Relaxed structures: Mg4Pt2PdAu

In Mg4Pt2PdAu, one Pt atom in 8 was replaced by Cu, Ga or Ag. All runs used one cell of 32 atoms, in which the atoms and the lattice relaxed.

Cu substituting for Pt in Mg4Pt2PdAu (R-3m), 1 in 8, relaxed in r2SCAN:
{"group": "R3m", "cell": {"a": 8.979, "c": 21.999}, "sites": [["Au", "3a", 0, 0, 0.5001], ["Au", "9b", 0.003, 0.5015, 0.4994], ["Cu", "3a", 0, 0, 0.7485], ["Mg", "3a", 0, 0, 0.1237], ["Mg", "3a", 0, 0, 0.3733], ["Mg", "3a", 0, 0, 0.6258], ["Mg", "3a", 0, 0, 0.8777], ["Mg", "9b", 0.0006, 0.5003, 0.8767], ["Mg", "9b", 0.0017, 0.5008, 0.1237], ["Mg", "9b", 0.167, 0.334, 0.9598], ["Mg", "9b", 0.1679, 0.3358, 0.7067], ["Pd", "3a", 0, 0, 0.0002], ["Pd", "9b", 0.1679, 0.3359, 0.334], ["Pt", "3a", 0, 0, 0.25], ["Pt", "9b", 0.0003, 0.5001, 0.2504], ["Pt", "9b", 0.1667, 0.3335, 0.0831]]}

Cu substituting for Pt in Mg4Pt2PdAu (R-3m), 1 in 8, relaxed in PBEsol:
{"group": "R3m", "cell": {"a": 8.95, "c": 21.929}, "sites": [["Au", "3a", 0, 0, 0.5], ["Au", "9b", 0.1676, 0.3353, 0.8337], ["Cu", "3a", 0, 0, 0.2515], ["Mg", "3a", 0, 0, 0.1227], ["Mg", "3a", 0, 0, 0.3741], ["Mg", "3a", 0, 0, 0.6267], ["Mg", "3a", 0, 0, 0.8765], ["Mg", "9b", 0.0005, 0.5003, 0.3735], ["Mg", "9b", 0.0021, 0.501, 0.6266], ["Mg", "9b", 0.1668, 0.3337, 0.4566], ["Mg", "9b", 0.1671, 0.3342, 0.2097], ["Pd", "3a", 0, 0, 0.9999], ["Pd", "9b", 0.0019, 0.5009, 0.9995], ["Pt", "3a", 0, 0, 0.7501], ["Pt", "9b", 0.0002, 0.5001, 0.2501], ["Pt", "9b", 0.1667, 0.3335, 0.083]]}

Cu substituting for Pt in Mg4Pt2PdAu (R-3m), 1 in 8, relaxed in HSE06:
{"group": "R3m", "cell": {"a": 9.008, "c": 22.061}, "sites": [["Au", "3a", 0, 0, 0.5001], ["Au", "9b", 0.0025, 0.5012, 0.4995], ["Cu", "3a", 0, 0, 0.7489], ["Mg", "3a", 0, 0, 0.1234], ["Mg", "3a", 0, 0, 0.3729], ["Mg", "3a", 0, 0, 0.6256], ["Mg", "3a", 0, 0, 0.8783], ["Mg", "9b", 0.0008, 0.5004, 0.8771], ["Mg", "9b", 0.0027, 0.5013, 0.1235], ["Mg", "9b", 0.1671, 0.3342, 0.9601], ["Mg", "9b", 0.1686, 0.3371, 0.7062], ["Pd", "3a", 0, 0, 0.0001], ["Pd", "9b", 0.1678, 0.3356, 0.3339], ["Pt", "3a", 0, 0, 0.2495], ["Pt", "9b", 0.0002, 0.5001, 0.2499], ["Pt", "9b", 0.1667, 0.3334, 0.0836]]}

Ga substituting for Pt in Mg4Pt2PdAu (R-3m), 1 in 8, relaxed in r2SCAN:
{"group": "R3m", "cell": {"a": 9.006, "c": 22.09}, "sites": [["Au", "3a", 0, 0, 0.5022], ["Au", "9b", 0.0007, 0.5003, 0.4995], ["Ga", "3a", 0, 0, 0.257], ["Mg", "3a", 0, 0, 0.1226], ["Mg", "3a", 0, 0, 0.3799], ["Mg", "3a", 0, 0, 0.6272], ["Mg", "3a", 0, 0, 0.8766], ["Mg", "9b", 0.0004, 0.5002, 0.1227], ["Mg", "9b", 0.002, 0.501, 0.3729], ["Mg", "9b", 0.0112, 0.5056, 0.6269], ["Mg", "9b", 0.1687, 0.3374, 0.2085], ["Pd", "3a", 0, 0, 0.0012], ["Pd", "9b", 0.0085, 0.5043, 0.9984], ["Pt", "3a", 0, 0, 0.7491], ["Pt", "9b", 0.0008, 0.5004, 0.2496], ["Pt", "9b", 0.0018, 0.5009, 0.7496]]}

Ga substituting for Pt in Mg4Pt2PdAu (R-3m), 1 in 8, relaxed in PBEsol:
{"group": "R3m", "cell": {"a": 8.978, "c": 22.022}, "sites": [["Au", "3a", 0, 0, 0.5024], ["Au", "9b", 0.0012, 0.5006, 0.4993], ["Ga", "3a", 0, 0, 0.2571], ["Mg", "3a", 0, 0, 0.1228], ["Mg", "3a", 0, 0, 0.3799], ["Mg", "3a", 0, 0, 0.6275], ["Mg", "3a", 0, 0, 0.8768], ["Mg", "9b", 0.0006, 0.5003, 0.1227], ["Mg", "9b", 0.0022, 0.5011, 0.3728], ["Mg", "9b", 0.0113, 0.5056, 0.6268], ["Mg", "9b", 0.1685, 0.3369, 0.2085], ["Pd", "3a", 0, 0, 0.0013], ["Pd", "9b", 0.0082, 0.5041, 0.9984], ["Pt", "3a", 0, 0, 0.7495], ["Pt", "9b", 0.0011, 0.5005, 0.2494], ["Pt", "9b", 0.002, 0.501, 0.7496]]}

Ga substituting for Pt in Mg4Pt2PdAu (R-3m), 1 in 8, relaxed in HSE06:
{"group": "R3m", "cell": {"a": 9.034, "c": 22.147}, "sites": [["Au", "3a", 0, 0, 0.5018], ["Au", "9b", 0.1667, 0.3334, 0.8331], ["Ga", "3a", 0, 0, 0.2555], ["Mg", "3a", 0, 0, 0.1218], ["Mg", "3a", 0, 0, 0.3793], ["Mg", "3a", 0, 0, 0.6273], ["Mg", "3a", 0, 0, 0.8768], ["Mg", "9b", 0.0002, 0.5001, 0.1225], ["Mg", "9b", 0.0019, 0.501, 0.3728], ["Mg", "9b", 0.0117, 0.5058, 0.6274], ["Mg", "9b", 0.1694, 0.3388, 0.2088], ["Pd", "3a", 0, 0, 0.001], ["Pd", "9b", 0.0079, 0.5039, 0.9984], ["Pt", "3a", 0, 0, 0.7495], ["Pt", "9b", 0.0003, 0.5002, 0.2492], ["Pt", "9b", 0.0015, 0.5007, 0.7502]]}

Ag substituting for Pt in Mg4Pt2PdAu (R-3m), 1 in 8, relaxed in r2SCAN:
{"group": "R3m", "cell": {"a": 9.007, "c": 22.068}, "sites": [["Ag", "3a", 0, 0, 0.2513], ["Au", "3a", 0, 0, 0.4998], ["Au", "9b", 0.168, 0.3359, 0.8338], ["Mg", "3a", 0, 0, 0.1206], ["Mg", "3a", 0, 0, 0.3762], ["Mg", "3a", 0, 0, 0.6269], ["Mg", "3a", 0, 0, 0.876], ["Mg", "9b", 0.0014, 0.5007, 0.3737], ["Mg", "9b", 0.0075, 0.5038, 0.6273], ["Mg", "9b", 0.1673, 0.3346, 0.4566], ["Mg", "9b", 0.1701, 0.3402, 0.209], ["Pd", "3a", 0, 0, 0.9998], ["Pd", "9b", 0.0021, 0.5011, 0.9994], ["Pt", "3a", 0, 0, 0.75], ["Pt", "9b", 0, 0.5, 0.2504], ["Pt", "9b", 0.1668, 0.3336, 0.083]]}

Ag substituting for Pt in Mg4Pt2PdAu (R-3m), 1 in 8, relaxed in PBEsol:
{"group": "R3m", "cell": {"a": 8.977, "c": 21.993}, "sites": [["Ag", "3a", 0, 0, 0.2512], ["Au", "3a", 0, 0, 0.4999], ["Au", "9b", 0.1675, 0.3351, 0.8337], ["Mg", "3a", 0, 0, 0.1209], ["Mg", "3a", 0, 0, 0.376], ["Mg", "3a", 0, 0, 0.6269], ["Mg", "3a", 0, 0, 0.8762], ["Mg", "9b", 0.0012, 0.5006, 0.3736], ["Mg", "9b", 0.0068, 0.5034, 0.6272], ["Mg", "9b", 0.1672, 0.3343, 0.4565], ["Mg", "9b", 0.1696, 0.3393, 0.2091], ["Pd", "3a", 0, 0, 0.9999], ["Pd", "9b", 0.0017, 0.5008, 0.9995], ["Pt", "3a", 0, 0, 0.7501], ["Pt", "9b", 0.0001, 0.5, 0.2502], ["Pt", "9b", 0.1667, 0.3335, 0.0831]]}

Ag substituting for Pt in Mg4Pt2PdAu (R-3m), 1 in 8, relaxed in HSE06:
{"group": "R3m", "cell": {"a": 9.034, "c": 22.125}, "sites": [["Ag", "3a", 0, 0, 0.7492], ["Au", "3a", 0, 0, 0.5002], ["Au", "9b", 0.002, 0.501, 0.4996], ["Mg", "3a", 0, 0, 0.1237], ["Mg", "3a", 0, 0, 0.3728], ["Mg", "3a", 0, 0, 0.6238], ["Mg", "3a", 0, 0, 0.8799], ["Mg", "9b", 0.0012, 0.5006, 0.8772], ["Mg", "9b", 0.0075, 0.5037, 0.124], ["Mg", "9b", 0.1675, 0.3349, 0.96], ["Mg", "9b", 0.1708, 0.3415, 0.7056], ["Pd", "3a", 0, 0, 0.0002], ["Pd", "9b", 0.1677, 0.3353, 0.3339], ["Pt", "3a", 0, 0, 0.2495], ["Pt", "9b", 0.0001, 0.5001, 0.2498], ["Pt", "9b", 0.0002, 0.5001, 0.7502]]}
